Relaxed structures: MnVN2

In MnVN2, every Mn atom was replaced by Fe, Co or Cd. Each began in the structure of MnVN2, and the atoms and the lattice relaxed within its symmetry.

CdVN2 (R-3m), held on the lattice of MnVN2, spin-polarized, relaxed in PBE (VASP):
{"group": "R-3m", "cell": {"a": 2.893, "c": 14.448}, "sites": [["Cd", "3b", 0, 0, 0.5], ["N", "6c", 0, 0, 0.2652], ["V", "3a", 0, 0, 0]]}
